Relaxed structures: Fe3Ge2

Films of Fe3Ge2 with (11-20) faces were cut to different thicknesses. Each has the bulk's composition, and bare surfaces. The in-plane lattice was held at the bulk's, and all atoms relaxed.

The (11-20) surface of Fe3Ge2 (P-6m2), 3.9 Å film, spin-polarized, relaxed in PBEsol:
10
Lattice="4.8293 0 0 0 6.8246 0 0 0 14.9701" pbc="T T F"
Ge 0 1.375 6.248
Ge 2.415 5.428 6.389
Fe 0 5.623 6.397
Fe 1.202 3.455 6.989
Fe 3.627 3.455 6.989
Fe 1.202 0.043 7.981
Fe 3.627 0.043 7.981
Ge 2.415 2.016 8.581
Fe 0 2.211 8.573
Ge 0 4.788 8.722

The (11-20) surface of Fe3Ge2 (P-6m2), 5.9 Å film, spin-polarized, relaxed in PBEsol:
15
Lattice="4.8293 0 0 0 6.8246 0 0 0 16.9402" pbc="T T F"
Ge 0 1.264 6.264
Fe 0 5.776 6.518
Ge 2.415 5.586 6.566
Fe 1.239 3.428 6.739
Fe 3.59 3.428 6.739
Ge 2.415 2.096 8.47
Fe 0 2.179 8.47
Ge 0 4.58 8.47
Fe 1.195 6.8 8.47
Fe 3.634 6.8 8.47
Fe 1.239 3.428 10.202
Fe 3.59 3.428 10.202
Ge 2.415 5.586 10.374
Fe 0 5.776 10.422
Ge 0 1.264 10.676

The (11-20) surface of Fe3Ge2 (P-6m2), 7.9 Å film, spin-polarized, relaxed in PBEsol:
20
Lattice="4.8293 0 0 0 6.8246 0 0 0 18.9102" pbc="T T F"
Ge 0 1.244 6.274
Fe 0 5.727 6.518
Ge 2.415 5.549 6.554
Fe 1.242 3.413 6.697
Fe 3.587 3.413 6.697
Fe 1.214 0.013 8.369
Fe 3.616 0.013 8.369
Fe 0 2.262 8.43
Ge 0 4.561 8.516
Ge 2.415 2.239 8.607
Ge 2.415 5.652 10.303
Ge 0 1.148 10.395
Fe 1.214 3.426 10.541
Fe 3.616 3.426 10.541
Fe 0 5.674 10.48
Fe 1.242 0.001 12.213
Fe 3.587 0.001 12.213
Ge 2.415 2.137 12.356
Fe 0 2.315 12.393
Ge 0 4.657 12.636
